Tetragonal TaV4W5 from first principles

This crystal was built from TaNb4W5 (P4/mmm) by replacing Nb by V.

Structure relaxed by r2SCAN in our DFT code. Relaxed separately: PBEsol (our DFT code), the machine-learned potential PET-MAD-S 1.6 and optPBE-vdW (VASP).

Computing times, on virtual CPUs of a shared AMD EPYC server
Method | k-points | One run
r2SCAN (our DFT code) | 10×10×2 | 54 s on 1 CPU
PBEsol (our DFT code) | 10×10×2 | 37 s on 1 CPU
optPBE-vdW (VASP) | 10×10×2 | not given
LAK (VASP) | 10×10×2 | not given
PET-MAD-S 1.6 | n/a | under 1 s on 1 CPU
One run is the wall time to compute the 10-atom cell from scratch, at fixed geometry with those k-points, plus any analysis of its bands, orbitals and charges, which differs between methods.

optPBE-vdW is a nonlocal van der Waals functional whose exchange was fitted to molecular dimers. The density of states is a broadened average over interpolated bands, and can be 20% or more from the value at the Fermi level itself.

The crystal is tetragonal (P4/mmm). Its primitive cell in fractional coordinates:
a, b, c = 3.101, 3.101, 15.495 Å; α, β, γ = 90°, 90°, 90°
V 0 0 0.2054
V 0 0 0.7946
V 0 0 0.402
V 0 0 0.598
Ta 0 0 0
W 0.5 0.5 0.5
W 0.5 0.5 0.1085
W 0.5 0.5 0.8915
W 0.5 0.5 0.3044
W 0.5 0.5 0.6956

At 0 K, PBEsol finds no imaginary vibration at the zone centre.

Property | r2SCAN | PBEsol | PET-MAD-S 1.6 | optPBE-vdW
Formation energy (eV/atom) | −0.068 | −0.073 | −0.109 | −0.073
Volume per atom (Å³) | 14.90 | 14.65 | 15.08 | 15.21
Bulk modulus (GPa) | 257 | 263 | 207 | n/a
Density of states at E_F (states/eV per atom) | 0.79 | 0.77 | n/a | 0.82
Shear modulus (GPa) | 56 | 71 | 75 | n/a
Debye temperature from elasticity (K) | 268 | 302 | 309 | n/a
Highest phonon at Γ (cm⁻¹) | n/a | 325 | 302 | n/a

It has no band gap in r2SCAN, and the states at the Fermi level are mainly V d and W d.